Computed properties of Au3Al2RhS6 (C2/m)

Au3Al2RhS6 was derived from AuCoS2 (R-3m) by replacing Co by Rh, then replacing 66.7% of the Rh by Al in an ordered pattern.

r2SCAN: meta-GGA DFT (our DFT code), gave the structure
G0W0@HSE06: many-body GW (VASP), at the r2SCAN geometry
PBEsol: plane-wave DFT (our DFT code), relaxed for itself

Computing times, on virtual CPUs of a shared AMD EPYC server
Method | k-points | One run
r2SCAN (our DFT code) | 5×5×4 | 63 s on 1 CPU
PBEsol (our DFT code) | 5×5×4 | 38 s on 1 CPU
MGGAC (VASP) | 5×5×4 | not given
HSE06 (our DFT code) | 3×3×2 | 53 s on 1 CPU
DSH (VASP) | 3×3×2 | not given
G0W0@HSE06 (VASP) | 2×2×2 | not given
evGW@r2SCAN (VASP) | 2×2×2 | not given
PBEsol+DMFT (w2dynamics) | 6×6×6 | not given
One run is the wall time to compute the 12-atom cell from scratch, at fixed geometry with those k-points, plus any analysis of its bands, orbitals and charges, which differs between methods. One run of DSH (VASP) leaves out the run for its permittivity. DMFT's k-points and times are for primitive cells, which can have fewer atoms, and one run covers its bands and all the iterations of its loop.

The G0W0@HSE06 gap is rough, as its basis and k-mesh aren't fully converged. The formation energy's elemental references include the S8 molecule.

The crystal is monoclinic (C2/m). Its primitive cell in extended XYZ format, in Å:
12
Lattice="5.2891 -3.0537 -0.0146 5.2918 3.0583 -0.0073 -1.777 1.026 7.0998" pbc="T T T"
S 3.551 2.054 1.243
S 1.746 -1.008 1.244
S 5.288 -1.044 1.236
S 1.766 -1.02 5.841
S 5.253 -1.023 5.835
S 3.515 2.074 5.842
Rh 0 0 0
Al 3.526 -0.001 -0.007
Al 7.055 0.006 -0.015
Au 1.756 -1.014 3.543
Au 5.232 -1.1 3.535
Au 3.572 2.131 3.543

At 0 K, r2SCAN finds no imaginary vibration at the zone centre. Its r2SCAN energy of mixing from AuRhS2 and AuAlS2 in the R-3m structure is −29 meV/atom.

Property | Method and value
Band gap (eV) | r2SCAN gives 1.87, G0W0@HSE06 gives 2.62, PBEsol gives 1.45
Formation energy (eV/atom) | r2SCAN gives −0.789, PBEsol gives −0.681
Volume per atom (Å³) | r2SCAN gives 19.12, PBEsol gives 18.71
Mean static permittivity | r2SCAN gives 10.6, PBEsol gives 12.0

In r2SCAN the gap is indirect; the valence edge is mainly S p. evGW@r2SCAN tends to overestimate gaps. The self-consistent evGW@r2SCAN in the program VASP gives a band gap of 2.72 eV. Dynamical mean-field theory (PBEsol+DMFT in w2dynamics; U = 4.5 eV and J = 0.67 eV on Rh d; a static U of 3 eV on S p) describes the paramagnet at 600 K. Such results depend on U and J, and a gap is typically 0.6 eV off. The paramagnet is an insulator, whose states are 10% Rh d just below the gap and 37% just above. It has a gap of about 1.7 eV and no large unscreened d moment.